Monoclinic NbVW2S7Se from first principles

NbVW2S7Se was built from Nb2W2S7Se (Pm; itself made from WS2 by substitution) by replacing 50% of the Nb by V in an ordered pattern.

Structure relaxed by PBE+D3(BJ) in the program GPAW.

Computing times, on virtual CPUs of a shared server
Method | k-points | One run
PBE+D3(BJ) (GPAW) | 5×9×3 | 2.2 min on 6 CPUs
r2SCAN (VASP) | 5×9×3 | not given
One run is the wall time to compute the 12-atom cell from scratch, at fixed geometry with those k-points, plus any analysis of its bands, orbitals and charges, which differs between methods.

The density of states is a broadened average over interpolated bands, and can be 20% or more from the value at the Fermi level itself. The orbitals' densities at the program's own Fermi level add up to more than the PBE+D3(BJ) density of states. Two such values in three are over 10% too low, and some by half. The formation energy's elemental references include the S8 molecule. The k-mesh alone can make changes of about 3% in the density of states, so its trend here is hardly resolved.

data_NbVW2S7Se
_symmetry_space_group_name_H-M 'Pm'
_symmetry_Int_Tables_number 6
_cell_length_a 5.553
_cell_length_b 3.201
_cell_length_c 11.973
_cell_angle_alpha 90
_cell_angle_beta 90.02
_cell_angle_gamma 90
loop_
_atom_site_label
_atom_site_fract_x
_atom_site_fract_y
_atom_site_fract_z
S1 0.6706 0.5 0.6269
S2 0.831 0 0.1152
S3 0.6701 0.5 0.8775
S4 0.832 0 0.3752
S5 0.1582 0 0.626
S6 0.3401 0.5 0.1136
S7 0.1591 0 0.8783
Se1 0.3394 0.5 0.3932
V1 0.8269 0 0.752
Nb1 0.1721 0 0.2449
W1 0.666 0.5 0.2452
W2 0.3343 0.5 0.752

Its PBE+D3(BJ) energy of mixing from Nb2W2S7Se and V2W2S7Se in the Pm structure is +9 meV/atom.

Formation energy (eV/atom): PBE+D3(BJ) gives −0.961
Volume per atom (Å³): PBE+D3(BJ) gives 17.74
Density of states within 0.4 eV of E_F (states/eV per atom): PBE+D3(BJ) gives 0.46

It has no band gap in PBE+D3(BJ). The tight-binding model GFN1-xTB disagrees on the density of states within 0.4 eV of E_F, giving 0.66 states/eV per atom.